Relaxed structures: Nb4AsP3

Biaxial strain was applied to Nb4AsP3 in the (001) plane. Positive strain is tensile. Indices refer to the conventional cell of the ordered crystal (C2). On the tetragonal axes of the simpler crystal in which P and As aren't told apart, (001) is of the type {110}. The atoms and the rest of the lattice relaxed, so that the only stress is the imposed one.

Nb4AsP3 (C2), relaxed in HSE12s:
{"group": "C2", "cell": {"a": 4.734, "b": 11.406, "c": 4.734, "beta": 90.42}, "sites": [["As", "2b", 0, 0.9162, 0.5], ["Nb", "2a", 0, 0.0022, 0], ["Nb", "2b", 0, 0.5019, 0.5], ["Nb", "4c", 0.245, 0.248, 0.7548], ["P", "2a", 0, 0.4183, 0], ["P", "4c", 0.2482, 0.6675, 0.7483]]}

Nb4AsP3 (C2), relaxed in HSE06:
{"group": "C2", "cell": {"a": 4.741, "b": 11.418, "c": 4.741, "beta": 90.42}, "sites": [["As", "2b", 0, 0.9162, 0.5], ["Nb", "2a", 0, 0.0022, 0], ["Nb", "2b", 0, 0.5019, 0.5], ["Nb", "4c", 0.2451, 0.248, 0.7548], ["P", "2a", 0, 0.4183, 0], ["P", "4c", 0.2482, 0.6675, 0.7483]]}

Nb4AsP3 (C2), -1.5% biaxial strain in the (001) plane, relaxed in r2SCAN:
{"group": "C2", "cell": {"a": 4.695, "b": 11.354, "c": 4.798, "beta": 90.38}, "sites": [["As", "2b", 0, 0.9163, 0.5], ["Nb", "2a", 0, 0.0018, 0], ["Nb", "2b", 0, 0.5019, 0.5], ["Nb", "4c", 0.245, 0.2479, 0.755], ["P", "2a", 0, 0.4184, 0], ["P", "4c", 0.2481, 0.6676, 0.7485]]}

Nb4AsP3 (C2), -1.5% biaxial strain in the (001) plane, relaxed in PBEsol:
{"group": "C2", "cell": {"a": 4.668, "b": 11.194, "c": 4.769, "beta": 90.44}, "sites": [["As", "2b", 0, 0.9166, 0.5], ["Nb", "2a", 0, 0.0014, 0], ["Nb", "2b", 0, 0.5015, 0.5], ["Nb", "4c", 0.2448, 0.2475, 0.7552], ["P", "2a", 0, 0.4188, 0], ["P", "4c", 0.2478, 0.6681, 0.7482]]}

Nb4AsP3 (C2), -1.5% biaxial strain in the (001) plane, relaxed in HSE12s:
{"group": "C2", "cell": {"a": 4.663, "b": 11.235, "c": 4.764, "beta": 90.46}, "sites": [["As", "2b", 0, 0.9164, 0.5], ["Nb", "2a", 0, 0.0017, 0], ["Nb", "2b", 0, 0.5018, 0.5], ["Nb", "4c", 0.2451, 0.2478, 0.7549], ["P", "2a", 0, 0.4185, 0], ["P", "4c", 0.248, 0.6678, 0.7484]]}

Nb4AsP3 (C2), -1.5% biaxial strain in the (001) plane, relaxed in HSE06:
{"group": "C2", "cell": {"a": 4.67, "b": 11.247, "c": 4.771, "beta": 90.46}, "sites": [["As", "2b", 0, 0.9165, 0.5], ["Nb", "2a", 0, 0.0017, 0], ["Nb", "2b", 0, 0.5017, 0.5], ["Nb", "4c", 0.2451, 0.2478, 0.7549], ["P", "2a", 0, 0.4185, 0], ["P", "4c", 0.248, 0.6678, 0.7484]]}

Nb4AsP3 (C2), -0.75% biaxial strain in the (001) plane, relaxed in r2SCAN:
{"group": "C2", "cell": {"a": 4.731, "b": 11.441, "c": 4.782, "beta": 90.37}, "sites": [["As", "2b", 0, 0.9162, 0.5], ["Nb", "2a", 0, 0.002, 0], ["Nb", "2b", 0, 0.502, 0.5], ["Nb", "4c", 0.245, 0.2479, 0.755], ["P", "2a", 0, 0.4183, 0], ["P", "4c", 0.2482, 0.6675, 0.7484]]}

Nb4AsP3 (C2), -0.75% biaxial strain in the (001) plane, relaxed in PBEsol:
{"group": "C2", "cell": {"a": 4.703, "b": 11.279, "c": 4.754, "beta": 90.42}, "sites": [["As", "2b", 0, 0.9164, 0.5], ["Nb", "2a", 0, 0.0017, 0], ["Nb", "2b", 0, 0.5016, 0.5], ["Nb", "4c", 0.2448, 0.2476, 0.7551], ["P", "2a", 0, 0.4187, 0], ["P", "4c", 0.2479, 0.6679, 0.7481]]}

Nb4AsP3 (C2), -0.75% biaxial strain in the (001) plane, relaxed in HSE12s:
{"group": "C2", "cell": {"a": 4.699, "b": 11.32, "c": 4.749, "beta": 90.44}, "sites": [["As", "2b", 0, 0.9163, 0.5], ["Nb", "2a", 0, 0.002, 0], ["Nb", "2b", 0, 0.5018, 0.5], ["Nb", "4c", 0.2451, 0.2479, 0.7549], ["P", "2a", 0, 0.4184, 0], ["P", "4c", 0.2481, 0.6676, 0.7483]]}

Nb4AsP3 (C2), -0.75% biaxial strain in the (001) plane, relaxed in HSE06:
{"group": "C2", "cell": {"a": 4.706, "b": 11.333, "c": 4.756, "beta": 90.44}, "sites": [["As", "2b", 0, 0.9163, 0.5], ["Nb", "2a", 0, 0.0019, 0], ["Nb", "2b", 0, 0.5018, 0.5], ["Nb", "4c", 0.2451, 0.2479, 0.7549], ["P", "2a", 0, 0.4184, 0], ["P", "4c", 0.2481, 0.6677, 0.7483]]}

Nb4AsP3 (C2), +0.75% biaxial strain in the (001) plane, relaxed in r2SCAN:
{"group": "C2", "cell": {"a": 4.802, "b": 11.613, "c": 4.751, "beta": 90.34}, "sites": [["As", "2b", 0, 0.916, 0.5], ["Nb", "2a", 0, 0.0026, 0], ["Nb", "2b", 0, 0.5021, 0.5], ["Nb", "4c", 0.2449, 0.2481, 0.7549], ["P", "2a", 0, 0.4181, 0], ["P", "4c", 0.2485, 0.6672, 0.7482]]}

Nb4AsP3 (C2), +0.75% biaxial strain in the (001) plane, relaxed in PBEsol:
{"group": "C2", "cell": {"a": 4.774, "b": 11.449, "c": 4.724, "beta": 90.39}, "sites": [["As", "2b", 0, 0.9161, 0.5], ["Nb", "2a", 0, 0.0023, 0], ["Nb", "2b", 0, 0.5018, 0.5], ["Nb", "4c", 0.2447, 0.2479, 0.755], ["P", "2a", 0, 0.4184, 0], ["P", "4c", 0.2482, 0.6676, 0.7479]]}

Nb4AsP3 (C2), +0.75% biaxial strain in the (001) plane, relaxed in HSE12s:
{"group": "C2", "cell": {"a": 4.77, "b": 11.491, "c": 4.719, "beta": 90.4}, "sites": [["As", "2b", 0, 0.9161, 0.5], ["Nb", "2a", 0, 0.0025, 0], ["Nb", "2b", 0, 0.502, 0.5], ["Nb", "4c", 0.245, 0.2481, 0.7548], ["P", "2a", 0, 0.4182, 0], ["P", "4c", 0.2483, 0.6673, 0.7482]]}

Nb4AsP3 (C2), +0.75% biaxial strain in the (001) plane, relaxed in HSE06:
{"group": "C2", "cell": {"a": 4.777, "b": 11.504, "c": 4.726, "beta": 90.4}, "sites": [["As", "2b", 0, 0.9161, 0.5], ["Nb", "2a", 0, 0.0025, 0], ["Nb", "2b", 0, 0.5019, 0.5], ["Nb", "4c", 0.245, 0.2481, 0.7548], ["P", "2a", 0, 0.4182, 0], ["P", "4c", 0.2483, 0.6673, 0.7482]]}

Nb4AsP3 (C2), +1.5% biaxial strain in the (001) plane, relaxed in r2SCAN:
{"group": "C2", "cell": {"a": 4.838, "b": 11.7, "c": 4.736, "beta": 90.33}, "sites": [["As", "2b", 0, 0.9158, 0.5], ["Nb", "2a", 0, 0.0029, 0], ["Nb", "2b", 0, 0.5022, 0.5], ["Nb", "4c", 0.2448, 0.2482, 0.7548], ["P", "2a", 0, 0.418, 0], ["P", "4c", 0.2486, 0.667, 0.7481]]}

Nb4AsP3 (C2), +1.5% biaxial strain in the (001) plane, relaxed in PBEsol:
{"group": "C2", "cell": {"a": 4.81, "b": 11.534, "c": 4.71, "beta": 90.37}, "sites": [["As", "2b", 0, 0.916, 0.5], ["Nb", "2a", 0, 0.0026, 0], ["Nb", "2b", 0, 0.5019, 0.5], ["Nb", "4c", 0.2446, 0.248, 0.755], ["P", "2a", 0, 0.4183, 0], ["P", "4c", 0.2483, 0.6674, 0.7478]]}

Nb4AsP3 (C2), +1.5% biaxial strain in the (001) plane, relaxed in HSE12s:
{"group": "C2", "cell": {"a": 4.806, "b": 11.577, "c": 4.705, "beta": 90.38}, "sites": [["As", "2b", 0, 0.9159, 0.5], ["Nb", "2a", 0, 0.0028, 0], ["Nb", "2b", 0, 0.5021, 0.5], ["Nb", "4c", 0.2449, 0.2482, 0.7548], ["P", "2a", 0, 0.4181, 0], ["P", "4c", 0.2485, 0.6671, 0.7481]]}

Nb4AsP3 (C2), +1.5% biaxial strain in the (001) plane, relaxed in HSE06:
{"group": "C2", "cell": {"a": 4.812, "b": 11.589, "c": 4.712, "beta": 90.38}, "sites": [["As", "2b", 0, 0.9159, 0.5], ["Nb", "2a", 0, 0.0028, 0], ["Nb", "2b", 0, 0.502, 0.5], ["Nb", "4c", 0.245, 0.2482, 0.7547], ["P", "2a", 0, 0.4181, 0], ["P", "4c", 0.2485, 0.6672, 0.7481]]}

Nb4AsP3 (C2), +1.5% biaxial strain in the (001) plane, other dimensions held, relaxed in r2SCAN:
{"group": "C2", "cell": {"a": 4.838, "b": 11.7, "c": 4.766, "beta": 90.36}, "sites": [["As", "2b", 0, 0.9159, 0.5], ["Nb", "2a", 0, 0.0027, 0], ["Nb", "2b", 0, 0.5022, 0.5], ["Nb", "4c", 0.2448, 0.2482, 0.7549], ["P", "2a", 0, 0.418, 0], ["P", "4c", 0.2486, 0.6671, 0.7483]]}

Nb4AsP3 (C2), +1.5% biaxial strain in the (001) plane, other dimensions held, relaxed in PBEsol:
{"group": "C2", "cell": {"a": 4.81, "b": 11.534, "c": 4.739, "beta": 90.41}, "sites": [["As", "2b", 0, 0.9161, 0.5], ["Nb", "2a", 0, 0.0024, 0], ["Nb", "2b", 0, 0.5018, 0.5], ["Nb", "4c", 0.2446, 0.2479, 0.7551], ["P", "2a", 0, 0.4183, 0], ["P", "4c", 0.2483, 0.6675, 0.7479]]}

Nb4AsP3 (C2), +1.5% biaxial strain in the (001) plane, other dimensions held, relaxed in HSE12s:
{"group": "C2", "cell": {"a": 4.806, "b": 11.577, "c": 4.734, "beta": 90.42}, "sites": [["As", "2b", 0, 0.916, 0.5], ["Nb", "2a", 0, 0.0026, 0], ["Nb", "2b", 0, 0.5021, 0.5], ["Nb", "4c", 0.2449, 0.2481, 0.7548], ["P", "2a", 0, 0.4181, 0], ["P", "4c", 0.2484, 0.6672, 0.7482]]}

Nb4AsP3 (C2), +1.5% biaxial strain in the (001) plane, other dimensions held, relaxed in HSE06:
{"group": "C2", "cell": {"a": 4.812, "b": 11.589, "c": 4.741, "beta": 90.43}, "sites": [["As", "2b", 0, 0.916, 0.5], ["Nb", "2a", 0, 0.0026, 0], ["Nb", "2b", 0, 0.502, 0.5], ["Nb", "4c", 0.245, 0.2481, 0.7548], ["P", "2a", 0, 0.4182, 0], ["P", "4c", 0.2484, 0.6672, 0.7482]]}
